Relaxed structures: HfZrO4

The Zr and Hf atoms of HfZrO4 were arranged in different patterns on the sites that they share. All patterns used one cell of 24 atoms with 8 of these sites, and the atoms and the lattice relaxed.

HfZrO4 (C2), relaxed in PBEsol (Quantum ESPRESSO):
{"group": "C2", "cell": {"a": 10.088, "b": 10.089, "c": 7.216, "beta": 134.34}, "sites": [["Hf", "2a", 0, 0.4998, 0], ["Hf", "2b", 0, 0.5001, 0.5], ["Hf", "4c", 0.2492, 0.25, 0.9988], ["O", "4c", 0.0238, 0.1243, 0.2978], ["O", "4c", 0.0251, 0.8727, 0.7997], ["O", "4c", 0.0251, 0.6224, 0.2995], ["O", "4c", 0.0259, 0.3743, 0.8013], ["O", "4c", 0.2234, 0.6266, 0.1982], ["O", "4c", 0.2244, 0.3765, 0.7002], ["O", "4c", 0.2264, 0.1265, 0.2008], ["O", "4c", 0.2274, 0.8768, 0.7025], ["Zr", "2a", 0, 0.0001, 0], ["Zr", "2b", 0, 0.9998, 0.5], ["Zr", "4c", 0.2494, 0.7499, 0.4991]]}

HfZrO4 (I41md), relaxed in PBEsol (Quantum ESPRESSO):
{"group": "I4_1md", "cell": {"a": 7.134, "c": 10.321}, "sites": [["Hf", "8b", 0, 0.2503, 0.0005], ["O", "4a", 0, 0, 0.099], ["O", "4a", 0, 0, 0.351], ["O", "4a", 0, 0, 0.6014], ["O", "4a", 0, 0, 0.8493], ["O", "16c", 0.248, 0.2515, 0.1498], ["Zr", "8b", 0, 0.2497, 0.4995]]}
